Hexagonal Ni2GaZn from first principles

This crystal was built from Ni2GaAl (P63/mmc) by replacing Al by Zn.

Our DFT code relaxed the cell in r2SCAN, with our DFT code's soft PAW datasets, plane waves to 500 eV, Gaussian smearing of 0.1 eV. A copy was also relaxed with PBEsol (our DFT code).

Computing times, on virtual CPUs of a shared AMD EPYC server
Method | k-points | One run
r2SCAN (our DFT code) | 11×11×5 | 35 s on 1 CPU
PBEsol (our DFT code) | 11×11×5 | 24 s on 1 CPU
SCAN (GPAW) | 11×11×5 | not given
HSE06 (our DFT code) | 9×9×4 | 66 s on 6 CPUs
HISS (our DFT code) | 9×9×4 | 37 s on 6 CPUs
PBEsol+DMFT (w2dynamics) | 14×14×8 | not given
One run is the wall time to compute the 8-atom cell from scratch, at fixed geometry with those k-points, plus any analysis of its bands, orbitals and charges, which differs between methods. DMFT's k-points and times are for primitive cells, which can have fewer atoms, and one run covers its bands and all the iterations of its loop.

The properties listed below are for a state with no moment on Ni. The resistivity is only the part that phonons cause in a perfect, ordered crystal, by the Boltzmann equation with harmonic phonons and no thermal expansion. In tests, half of 74 compounds measured 1.1 to 2 times r2SCAN's value, or 1.2 to 2.1 times PBEsol's, in part from their defects. A quarter measured more, carbides often several times as much, and a few about a third less than was computed. The mean over directions is the inverse of the mean conductivity, and is near a polycrystal's value.

Formation energy (eV/atom): r2SCAN gives −0.230, PBEsol gives −0.265
Volume per atom (Å³): r2SCAN gives 12.70, PBEsol gives 12.58
Resistivity from phonons at 300 K (mean over directions), in μΩ cm: r2SCAN gives 10.8, PBEsol gives 10.1
Bulk modulus (GPa): PBEsol gives 150

It has no band gap in r2SCAN. It has none in HSE06 or HISS either. VdW-DF2 in the program VASP disagrees on the volume per atom, giving 14.52 Å³. Dynamical mean-field theory (PBEsol+DMFT in w2dynamics; U = 8.5 eV and J = 0.93 eV on Ni d) describes the paramagnet at 600 K. Such results depend on U and J. The paramagnet is a Fermi liquid. It has a mass enhancement of 1.3 and no large unscreened d moment.

At 0 K, r2SCAN finds no imaginary vibration in a supercell of 256 atoms.

{"space_group": "P63/mmc (No. 194)", "abc_angstrom": [3.991, 3.991, 7.366], "angles": [90, 90, 120], "sites": [["Zn", "2c", 0.3333, 0.6667, 0.25], ["Ni", "4f", 0.6667, 0.3333, 0.0824], ["Ga", "2a", 0, 0, 0]]}